Cubic PtCdPb from first principles

PtCdPb was modelled from PtCdPb (F-43m; itself made from PtIn2 by substitution) by rearranging the Cd and Pb atoms into a pattern of space group P-43m.

PBE: plane-wave DFT (VASP), gave the structure
SevenNet-l3i5: machine-learned potential, relaxed for itself
SCAN: meta-GGA DFT (VASP), relaxed for itself
RPBE: plane-wave DFT (Quantum ESPRESSO), relaxed for itself

Computing times, on virtual CPUs of a shared server
Method | k-points | One run
PBE (VASP) | 5×5×5 | not given
RPBE (Quantum ESPRESSO) | 5×5×5 | 1.9 min on 4 CPUs
SCAN (VASP) | 5×5×5 | not given
SevenNet-l3i5 | n/a | 1.2 s on 1 CPU
One run is the wall time to compute the 12-atom cell from scratch, at fixed geometry with those k-points, plus any analysis of its bands, orbitals and charges, which differs between methods.

The density of states is a broadened average over interpolated bands, and can be 20% or more from the value at the Fermi level itself.

The crystal is cubic (P-43m). Its primitive cell in fractional coordinates:
a, b, c = 6.637, 6.637, 6.637 Å; α, β, γ = 90°, 90°, 90°
Cd 0.75 0.25 0.25
Cd 0.75 0.75 0.75
Cd 0.25 0.25 0.75
Cd 0.75 0.25 0.75
Pb 0.25 0.75 0.25
Pb 0.25 0.75 0.75
Pb 0.25 0.25 0.25
Pb 0.75 0.75 0.25
Pt 0.997 0.003 0.997
Pt 0.997 0.497 0.503
Pt 0.503 0.003 0.503
Pt 0.503 0.497 0.997

Property | Method and value
Formation energy (eV/atom) | PBE gives −0.197, SevenNet-l3i5 gives −0.212, SCAN gives −0.263, RPBE gives −0.195
Volume per atom (Å³) | PBE gives 24.36, SevenNet-l3i5 gives 24.82, SCAN gives 22.91, RPBE gives 25.35
Bulk modulus (GPa) | SevenNet-l3i5 gives 68
Density of states within 0.4 eV of E_F (states/eV per atom) | PBE gives 0.46, SCAN gives 0.43, RPBE gives 0.47

It has no band gap in PBE.

At 0 K, SevenNet-l3i5 finds no imaginary vibration at the zone centre. In PBE another ordering, of space group F-43m, lies 35 meV/atom lower.